Orthorhombic Ta2NiIrP2 from first principles

Ta2NiIrP2 was derived from TaRuP (Pnma) by replacing Ru by Ir, then making a 2 + 2 superlattice of Ir and Ni (100) planes.

The geometry is from r2SCAN (VASP, 450 eV cutoff) under symmetry constraints. Single-point runs followed with the hybrid HSE06 (VASP). Values from PBEsol (VASP) and the machine-learned potential MACE-MPA-0 follow a separate relaxation.

Computing times, on virtual CPUs of a shared Intel Xeon server
Method | k-points | One run
r2SCAN (VASP) | 8×5×4 | not given
r2SCAN (GPAW) | 8×5×4 | 3.7 min on 8 CPUs
PBEsol (VASP) | 8×5×4 | not given
v2-sregTM (VASP) | 8×5×4 | not given
HSE06 (VASP) | 8×6×4 | not given
MACE-MPA-0 | n/a | under 1 s on 1 CPU
PBEsol+DMFT (w2dynamics) | 10×6×6 | not given
One run is the wall time to compute the 12-atom cell from scratch, at fixed geometry with those k-points, plus any analysis of its bands, orbitals and charges, which differs between methods. HSE06 (VASP) takes its exact exchange from every second k-point along each axis. DMFT's k-points and times are for primitive cells, which can have fewer atoms, and one run covers its bands and all the iterations of its loop.

The properties listed below are for a state with no moment on Ni. The formation energy's elemental references include orthorhombic P. HSE06 tends to make a metal's bands too wide and its moments too large, so a GGA is often nearer to measurement. The density of states is a broadened average over interpolated bands, and can be 20% or more from the value at the Fermi level itself.

Method | Formation energy (eV/atom) | Volume per atom (Å³) | Bulk modulus (GPa) | Density of states within 0.4 eV of E_F (states/eV per atom)
r2SCAN | −0.717 | 13.66 | n/a | 0.50
HSE06 | n/a | n/a | n/a | 0.35
PBEsol | −0.758 | 13.48 | n/a | 0.56
MACE-MPA-0 | −0.712 | 13.74 | 266 | n/a

It has no band gap in r2SCAN, and the states at the Fermi level are mainly Ta d and Ni d. It has none in HSE06 either. Dynamical mean-field theory (PBEsol+DMFT in w2dynamics; U = 8.5 eV and J = 0.93 eV on Ni d; a static U of 2 eV on P p) describes the paramagnet at 600 K. Such results depend on U and J, and some true Mott insulators stay metals. The paramagnet is a Fermi liquid. It has a mass enhancement of 1.1 and no large unscreened d moment.

At 0 K, MACE-MPA-0 finds no imaginary vibration in a supercell of 48 atoms.

data_Ta2NiIrP2
_symmetry_space_group_name_H-M 'Pmn21'
_symmetry_Int_Tables_number 31
_cell_length_a 3.676
_cell_length_b 6.233
_cell_length_c 7.152
_cell_angle_alpha 90
_cell_angle_beta 90
_cell_angle_gamma 90
loop_
_atom_site_label
_atom_site_fract_x
_atom_site_fract_y
_atom_site_fract_z
P1 0 0.0278 0.1267
P2 0 0.5257 0.3752
Ni1 0 0.8965 0.4278
Ir1 0 0.4062 0.0684
Ta1 0 0.7903 0.8381
Ta2 0 0.2594 0.6639